Relaxed structures: Ga2Al2P3As

In Ga2Al2P3As, a fraction x of the Ga atoms was replaced by In. Every composition used one cell of 8 atoms with 2 of these sites, and the atoms and the lattice relaxed.

InGaAl2P3As (Pmm2), relaxed in PBE (VASP):
{"group": "Pmm2", "cell": {"a": 4.008, "b": 8.03, "c": 5.669}, "sites": [["Al", "2h", 0.5, 0.2511, 0.4954], ["As", "1d", 0.5, 0.5, 0.7568], ["Ga", "1b", 0, 0.5, 0.0144], ["In", "1a", 0, 0, 0.9958], ["P", "1c", 0.5, 0, 0.718], ["P", "2g", 0, 0.2594, 0.2621]]}

In2Al2P3As (Pmm2), relaxed in PBE (VASP):
{"group": "Pmm2", "cell": {"a": 4.075, "b": 8.181, "c": 5.787}, "sites": [["Al", "2h", 0.5, 0.2428, 0.4958], ["As", "1d", 0.5, 0.5, 0.7265], ["In", "1a", 0, 0, 0.9962], ["In", "1b", 0, 0.5, 0.0133], ["P", "1c", 0.5, 0, 0.7273], ["P", "2g", 0, 0.2457, 0.2725]]}
